Relaxed structures: SnGeSSe

Biaxial strain was applied to a sheet of SnGeSSe in its plane. Positive strain is tensile. Only the atoms relaxed in the strained cells.

A sheet of SnGeSSe, relaxed in LDA (GPAW):
4
Lattice="3.9044 0 0 0 4.2482 0 0 0 15.9258" pbc="T T F"
Sn 0 0.729 6.666
Se 1.952 3.016 6.831
S 0 1.003 9.199
Ge 1.952 2.599 9.303

A sheet of SnGeSSe, +1% biaxial strain in its plane, relaxed in LDA (GPAW):
4
Lattice="3.9436 0 0 0 4.2937 0 0 0 15.9258" pbc="T T F"
Sn 0 0.716 6.679
Se 1.972 3.055 6.827
S 0 1.035 9.2
Ge 1.972 2.619 9.293

A sheet of SnGeSSe, +2% biaxial strain in its plane, relaxed in LDA (GPAW):
4
Lattice="3.9827 0 0 0 4.3362 0 0 0 15.9258" pbc="T T F"
Sn 0 0.705 6.687
Se 1.991 3.093 6.827
S 0 1.065 9.197
Ge 1.991 2.636 9.288

A sheet of SnGeSSe, +4% biaxial strain in its plane, relaxed in LDA (GPAW):
4
Lattice="4.0608 0 0 0 4.4212 0 0 0 15.9258" pbc="T T F"
Sn 0 0.68 6.698
Se 2.03 3.175 6.834
S 0 1.126 9.187
Ge 2.03 2.665 9.28
